Ta2NbCrP4 (Pmn21)

This crystal was built from TaNbN2 (Imm2; itself made from NbN by substitution) by replacing N by P, then making a 2 + 2 superlattice of Nb and Cr (010) planes ({0001} on the underlying hexagonal axes).

How was it computed?
VASP relaxed the cell in PBE, with PBE PAW potentials (P, Cr_pv, Nb_sv, Ta_pv), a 500 eV cutoff, Gaussian smearing of 0.1 eV. A copy was also relaxed with the machine-learned potential PET-OMat-S.

Computing times, on virtual CPUs of a shared server
Method | k-points | One run
PBE (VASP) | 10×6×3 | 2.7 min on 12 CPUs
PET-OMat-S | n/a | under 1 s on 1 CPU
One run is the wall time to compute the 16-atom cell from scratch, at fixed geometry with those k-points, plus any analysis of its bands, orbitals and charges, which differs between methods.

The density of states is a broadened average over interpolated bands, and can be 20% or more from the value at the Fermi level itself. The properties listed below are for a state with no moment on Cr. The formation energy's elemental references include orthorhombic P.

What does the calculation predict?
Property | PBE | PET-OMat-S
Formation energy (eV/atom) | −0.793 | −0.761
Volume per atom (Å³) | 15.16 | 15.23
Bulk modulus (GPa) | n/a | 181
Density of states within 0.4 eV of E_F (states/eV per atom) | 0.39 | n/a

It has no band gap in PBE, and the states at the Fermi level are mainly Cr d and Ta d.

What is known of its stability?
At 0 K, PET-OMat-S finds no imaginary vibration in a supercell of 32 atoms.

Where are the atoms?
The crystal is orthorhombic (Pmn21). Its primitive cell in extended XYZ format, in Å:
16
Lattice="3.2883 0 0 0 5.6649 0 0 0 13.0179" pbc="T T T"
P 0 3.804 1.575
P 0 3.769 8.133
P 1.644 1.001 4.738
P 1.644 0.882 11.496
P 1.644 0.971 1.68
P 1.644 0.936 8.14
P 0 3.715 4.776
P 0 3.833 11.535
Cr 1.644 4.739 0.06
Cr 0 1.906 3.195
Nb 1.644 4.714 6.439
Nb 0 1.882 9.833
Ta 0 1.877 0.054
Ta 0 1.874 6.466
Ta 1.644 4.71 3.201
Ta 1.644 4.707 9.806